Tetragonal FeIr3Ga2 from first principles

The starting structure is a calculated one from the Alexandria database (agm005782033).

Method
PBEsol: plane-wave DFT (our DFT code), gave the structure
HSE06: hybrid DFT (our DFT code), at the PBEsol geometry
PET-OMat-S: machine-learned potential, relaxed for itself
mBEEF: meta-GGA DFT (VASP), at the PBEsol geometry

Computing times, on virtual CPUs of a shared AMD EPYC server
Method | k-points | One run
PBEsol (our DFT code) | 13×13×4 | 44 s on 1 CPU
mBEEF (VASP) | 13×13×4 | not given
r2SCAN (VASP) | 13×13×4 | not given
HSE06 (our DFT code) | 12×12×4 | 46 s on 12 CPUs
PET-OMat-S | n/a | under 1 s on 1 CPU
PBEsol+DMFT (w2dynamics) | 12×12×4 | not given
One run is the wall time to compute the 6-atom cell from scratch, at fixed geometry with those k-points, plus any analysis of its bands, orbitals and charges, which differs between methods. DMFT's k-points and times are for primitive cells, which can have fewer atoms, and one run covers its bands and all the iterations of its loop.

HSE06 tends to make a metal's bands too wide and its moments too large, so a GGA is often nearer to measurement. mBEEF is a meta-GGA that was fitted to molecules, solids and adsorption together. The density of states is a broadened average over interpolated bands, and can be 20% or more from the value at the Fermi level itself. Bulk FeIr3Ga2 was computed with parallel spins. At its relaxed geometry under PBEsol, the lower of two antiparallel starts ends within 15 meV per magnetic atom, so the true order is left open.

Structure
The crystal is tetragonal (P4/mmm). Its primitive cell in POSCAR format:
FeIr3Ga2
1.0
2.9932 0 0
0 2.9932 0
0 0 9.0456
Fe Ga Ir
1 2 3
Direct
0 0 0
0 0 0.3298
0 0 0.6702
0.5 0.5 0.5
0.5 0.5 0.1674
0.5 0.5 0.8326

Properties
Property | Method and value
Formation energy (eV/atom) | PBEsol gives −0.251, PET-OMat-S gives −0.258
Spin moment per atom (μB) | PBEsol gives 0.66, HSE06 gives 0.75, mBEEF gives 0.71
Volume per atom (Å³) | PBEsol gives 13.51, PET-OMat-S gives 14.09
Bulk modulus (GPa) | PBEsol gives 251, PET-OMat-S gives 225
Density of states at E_F (states/eV per atom) | PBEsol gives 0.48, HSE06 gives 0.18, mBEEF gives 0.30
Shear modulus (GPa) | PBEsol gives 82, PET-OMat-S gives 75
Debye temperature from elasticity (K) | PBEsol gives 321, PET-OMat-S gives 307

It has no band gap in PBEsol, and the states at the Fermi level are mainly Fe d and Ir d. It has none in HSE06 either. Dynamical mean-field theory (PBEsol+DMFT in w2dynamics; U = 6.6 eV and J = 0.82 eV on Fe d) describes the paramagnet at 600 K. Such results depend on U and J. The paramagnet is a bad metal, in which d electrons of Fe scatter too strongly to form quasiparticles, so it has no mass enhancement. It has unscreened d moments of up to 2.9 μB.

Stability
At 0 K, PBEsol finds no imaginary vibration at the zone centre.